Relaxed structures: Mg8Au3Bi2

One point defect at a time was put into Mg8Au3Bi2: Mg vacancy (11-fold site); Au vacancy (12-fold site). The perfect cell has 26 atoms. Its lattice was held, and the atoms relaxed.

Mg8Au3Bi2 (Cmmm), relaxed in r2SCAN+rVV10:
{"group": "Cmmm", "cell": {"a": 9.011, "b": 14.562, "c": 4.507}, "sites": [["Au", "2c", 0, 0.5, 0.5], ["Au", "4g", 0.2434, 0.5, 0], ["Bi", "4j", 0, 0.2417, 0.5], ["Mg", "4i", 0, 0.1059, 0], ["Mg", "4i", 0, 0.3799, 0], ["Mg", "8q", 0.2492, 0.387, 0.5]]}

A neutral Mg vacancy (11-fold site) in Mg8Au3Bi2 (Cmmm), 26-atom cell, relaxed in r2SCAN:
25
Lattice="9.0517 0 0 0 0 9.0577 4.5259 -7.2993 4.5289" pbc="T T T"
Mg 2.342 -1.673 2.169
Mg 6.71 -1.673 2.169
Au 6.86 -7.177 4.529
Au 11.244 -7.177 4.529
Mg 4.526 -5.591 4.529
Mg 9.052 -5.449 4.529
Mg 4.526 -1.808 4.529
Mg 9.052 -1.656 4.529
Au 2.305 -0.09 4.529
Au 6.747 -0.09 4.529
Au 9.052 -7.294 6.694
Mg 6.793 -5.659 6.847
Mg 11.311 -5.659 6.847
Bi 4.526 -3.789 6.891
Bi 9.052 -3.506 6.888
Mg 2.342 -1.673 6.889
Mg 6.71 -1.673 6.889
Mg 4.526 -5.843 9.058
Mg 9.052 -5.693 9.058
Mg 9.052 -1.371 9.058
Bi 4.526 -3.789 11.224
Bi 9.052 -3.506 11.227
Mg 6.793 -5.659 11.268
Mg 11.311 -5.659 11.268
Au 9.052 -7.294 11.421

A neutral Mg vacancy (11-fold site) in Mg8Au3Bi2 (Cmmm), 26-atom cell, relaxed in PBEsol:
25
Lattice="9.0187 0 0 0 0 9.0229 4.5094 -7.2981 4.5114" pbc="T T T"
Mg 2.321 -1.664 2.146
Mg 6.697 -1.664 2.146
Au 6.87 -7.155 4.511
Au 11.168 -7.155 4.511
Mg 4.509 -5.528 4.511
Mg 9.019 -5.387 4.511
Mg 4.509 -1.84 4.511
Mg 9.019 -1.708 4.511
Au 2.304 -0.126 4.511
Au 6.714 -0.126 4.511
Au 9.019 -7.293 6.634
Mg 6.754 -5.666 6.831
Mg 11.283 -5.666 6.831
Bi 4.509 -3.759 6.927
Bi 9.019 -3.518 6.915
Mg 2.321 -1.664 6.877
Mg 6.697 -1.664 6.877
Mg 4.509 -5.911 9.023
Mg 9.019 -5.749 9.023
Mg 9.019 -1.287 9.023
Bi 4.509 -3.759 11.119
Bi 9.019 -3.518 11.131
Mg 6.754 -5.666 11.215
Mg 11.283 -5.666 11.215
Au 9.019 -7.293 11.412

A neutral Mg vacancy (11-fold site) in Mg8Au3Bi2 (Cmmm), 26-atom cell, relaxed in r2SCAN+rVV10:
25
Lattice="9.0105 0 0 0 0 9.0144 4.5053 -7.2809 4.5072" pbc="T T T"
Mg 2.329 -1.672 2.151
Mg 6.682 -1.672 2.151
Au 6.842 -7.155 4.507
Au 11.179 -7.155 4.507
Mg 4.505 -5.562 4.507
Mg 9.011 -5.41 4.507
Mg 4.505 -1.826 4.507
Mg 9.011 -1.664 4.507
Au 2.304 -0.099 4.507
Au 6.706 -0.099 4.507
Au 9.01 -7.277 6.657
Mg 6.759 -5.642 6.817
Mg 11.262 -5.642 6.817
Bi 4.505 -3.769 6.881
Bi 9.01 -3.501 6.867
Mg 2.329 -1.672 6.864
Mg 6.682 -1.672 6.864
Mg 4.505 -5.849 9.014
Mg 9.011 -5.68 9.014
Mg 9.011 -1.348 9.014
Bi 4.505 -3.769 11.148
Mg 6.759 -5.642 11.212
Mg 11.262 -5.642 11.212
Bi 9.01 -3.501 11.162
Au 9.01 -7.277 11.372

A neutral Au vacancy (12-fold site) in Mg8Au3Bi2 (Cmmm), 26-atom cell, relaxed in r2SCAN:
{"group": "Immm", "cell": {"a": 9.052, "b": 9.058, "c": 14.599}, "sites": [["Au", "2a", 0, 0, 0], ["Au", "8n", 0.2465, 0.2466, 0], ["Bi", "4i", 0, 0, 0.2595], ["Bi", "4j", 0, 0.5, 0.25], ["Mg", "8l", 0, 0.2499, 0.1158], ["Mg", "8l", 0, 0.2521, 0.3924], ["Mg", "8m", 0.2478, 0.5, 0.1075], ["Mg", "8m", 0.25, 0, 0.1157]]}

A neutral Au vacancy (12-fold site) in Mg8Au3Bi2 (Cmmm), 26-atom cell, relaxed in PBEsol:
{"group": "Immm", "cell": {"a": 9.019, "b": 9.023, "c": 14.596}, "sites": [["Au", "2d", 0, 0.5, 0], ["Au", "8n", 0.2457, 0.2543, 0], ["Bi", "4i", 0, 0, 0.25], ["Bi", "4j", 0, 0.5, 0.2588], ["Mg", "8l", 0, 0.248, 0.393], ["Mg", "8l", 0, 0.2495, 0.1156], ["Mg", "8m", 0.248, 0, 0.107], ["Mg", "8m", 0.2494, 0, 0.3844]]}

A neutral Au vacancy (12-fold site) in Mg8Au3Bi2 (Cmmm), 26-atom cell, relaxed in r2SCAN+rVV10:
{"group": "Immm", "cell": {"a": 9.011, "b": 9.014, "c": 14.562}, "sites": [["Au", "2b", 0, 0.5, 0.5], ["Au", "8n", 0.2459, 0.2541, 0.5], ["Bi", "4i", 0, 0, 0.25], ["Bi", "4j", 0, 0.5, 0.2406], ["Mg", "8l", 0, 0.2478, 0.1075], ["Mg", "8l", 0, 0.2501, 0.3836], ["Mg", "8m", 0.2478, 0, 0.3925], ["Mg", "8m", 0.25, 0.5, 0.3837]]}
